Tetragonal MnFePd from first principles

This crystal was modelled from MnFeNi (Fmm2; itself made from Fe by substitution) by replacing Ni by Pd.

The DFT code relaxed the cell in PBE, with the DFT code's soft PAW datasets, plane waves to 420 eV, Gaussian smearing of 0.1 eV. A copy was also relaxed with the machine-learned potential MACE-MPA-0.

Computing times, on virtual CPUs of a shared Intel Xeon (Granite Rapids) server
Method | k-points | One run
PBE | 14×14×4 | 93 s on 4 CPUs
MACE-MPA-0 | n/a | under 1 s on 1 CPU
One run is the wall time to compute the 6-atom cell from scratch, at fixed geometry with those k-points, plus any analysis of its bands, orbitals and charges, which differs between methods.

The density of states is a broadened average over interpolated bands, and can be 20% or more from the value at the Fermi level itself. The formation energy's elemental references include antiferromagnetic fcc Mn. Bulk MnFePd was computed with one antiparallel order, which can lower its symmetry. At its relaxed geometry under PBE, the parallel order ends about 75 meV per magnetic atom higher, and no other order was tried.

data_MnFePd
_symmetry_space_group_name_H-M 'I4mm'
_symmetry_Int_Tables_number 107
_cell_length_a 2.647
_cell_length_b 2.647
_cell_length_c 11.204
_cell_angle_alpha 90
_cell_angle_beta 90
_cell_angle_gamma 90
loop_
_atom_site_label
_atom_site_fract_x
_atom_site_fract_y
_atom_site_fract_z
Mn1 0 0 0.6594
Fe1 0 0 0.0063
Pd1 0 0 0.3343

At 0 K, MACE-MPA-0 finds no imaginary vibration in a supercell of 24 atoms. In PBE it is unstable against its elements.

Method | Formation energy (eV/atom) | Volume per atom (Å³) | Bulk modulus (GPa) | Density of states within 0.4 eV of E_F (states/eV per atom)
PBE | 0.051 | 13.08 | n/a | 1.15
MACE-MPA-0 | 0.013 | 13.77 | 111 | n/a

It has no band gap in PBE, and the states at the Fermi level are mainly Mn d and Fe d.